Computed properties of Cr2SSe (P4mm)

Cr2SSe was modelled from Fe2SSe (P4mm; itself made from FeSe by substitution) by replacing Fe by Cr.

How was it computed?
rev-vdW-DF2: plane-wave DFT (VASP), gave the structure

Computing times, on virtual CPUs of a shared server
Method | k-points | One run
rev-vdW-DF2 (VASP) | 11×11×7 | 3.2 min on 1 CPU
One run is the wall time to compute the 4-atom cell from scratch, at fixed geometry with those k-points, plus any analysis of its bands, orbitals and charges, which differs between methods.

The density of states is a broadened average over interpolated bands, and can be 20% or more from the value at the Fermi level itself. In a related crystal, the spin moment per atom still moved on a denser k-mesh. The formation energy's elemental references include the S8 molecule. The Fermi velocity is from interpolated bands, which at times puts it 10 to 20% too low. The spins were started parallel, and another order may lie lower.

Where are the atoms?
data_Cr2SSe
_symmetry_space_group_name_H-M 'P4mm'
_symmetry_Int_Tables_number 99
_cell_length_a 3.459
_cell_length_b 3.459
_cell_length_c 5.862
_cell_angle_alpha 90
_cell_angle_beta 90
_cell_angle_gamma 90
loop_
_atom_site_label
_atom_site_fract_x
_atom_site_fract_y
_atom_site_fract_z
S1 0 0 0.7336
Cr1 0 0.5 0.9925
Se1 0.5 0.5 0.2814

What does the calculation predict?
Formation energy (eV/atom): rev-vdW-DF2 gives −0.431
Spin moment per atom (μB): rev-vdW-DF2 gives 0.16
Volume per atom (Å³): rev-vdW-DF2 gives 17.53
Density of states at E_F (states/eV per atom): rev-vdW-DF2 gives 0.74
Mean Fermi velocity (10⁵ m/s): rev-vdW-DF2 gives 2.4

It has no band gap in rev-vdW-DF2, and the states at the Fermi level are mainly Cr d.